Computed properties of Cr2Ni (Fmmm)

This crystal was built from Nb2Cu (Fmmm) by replacing Cu by Ni, then replacing Nb by Cr.

The geometry is from r2SCAN (our DFT code, 500 eV cutoff) under symmetry constraints. Single-point runs followed with RPA@r2SCAN (VASP). Values from the hybrid HSE06 (our DFT code) and PBEsol (our DFT code) follow a separate relaxation.

Computing times, on virtual CPUs of a shared Intel Xeon server
Method | k-points | One run
r2SCAN (our DFT code) | 14×14×14 | 1.8 min on 1 CPU
r2SCAN (VASP) | 14×14×14 | not given
PBEsol (our DFT code) | 14×14×14 | 51 s on 1 CPU
mBEEF (VASP) | 14×14×14 | not given
r2SCAN+rVV10 (our DFT code) | 14×14×14 | 86 s on 1 CPU
HSE06 (our DFT code) | 11×11×11 | 1.7 min on 4 CPUs
HSEsol (our DFT code) | 11×11×11 | 82 s on 4 CPUs
RPA@r2SCAN (VASP) | n/a | not given
One run is the wall time to compute the 3-atom cell from scratch, at fixed geometry with those k-points, plus any analysis of its bands, orbitals and charges, which differs between methods. The RPA's time for a cell covers about twenty starts of its program, on the primitive cell and several k-meshes, which count as one run.

The properties listed below are for a state with no moment on Cr or Ni. The RPA's numerical error is about 5 meV per atom in a crystal with a clear gap and 15 in one without, or at times three times that, so it doesn't resolve smaller differences. Its formation energies count from magnetic elements whose own energies can be 0.1 to 0.2 eV per atom off. HSE06 tends to make a metal's bands too wide and its moments too large, so a GGA is often nearer to measurement. The density of states is a broadened average over interpolated bands, and can be 20% or more from the value at the Fermi level itself.

The crystal is orthorhombic (Fmmm). Its primitive cell in POSCAR format:
Cr2Ni
1.0
1.4865 1.8897 0
-1.4865 1.8897 0
1.4865 0 5.8595
Ni Cr
1 2
Direct
0 0 0
0.6647 0.3353 0.6707
0.3353 0.6647 0.3293

Formation energy (eV/atom): r2SCAN gives 0.244, HSE06 gives 0.858, PBEsol gives 0.043, RPA@r2SCAN gives 0.077
Volume per atom (Å³): r2SCAN gives 10.97, HSE06 gives 10.84, PBEsol gives 10.84
Bulk modulus (GPa): PBEsol gives 269
Density of states at E_F (states/eV per atom): r2SCAN gives 0.80, HSE06 gives 0.57, PBEsol gives 0.87
Shear modulus (GPa): PBEsol gives 94
Debye temperature from elasticity (K): PBEsol gives 509

It has no band gap in r2SCAN, and the states at the Fermi level are mainly Cr d and Ni d. It has none in HSE06 or HSEsol either. The machine-learned potential SevenNet-l3i5 has no result, as it relaxes the parent to another structure.

At 0 K, r2SCAN finds no imaginary vibration at the zone centre, though HSE06 finds it unstable against strain. In r2SCAN it is unstable against its elements.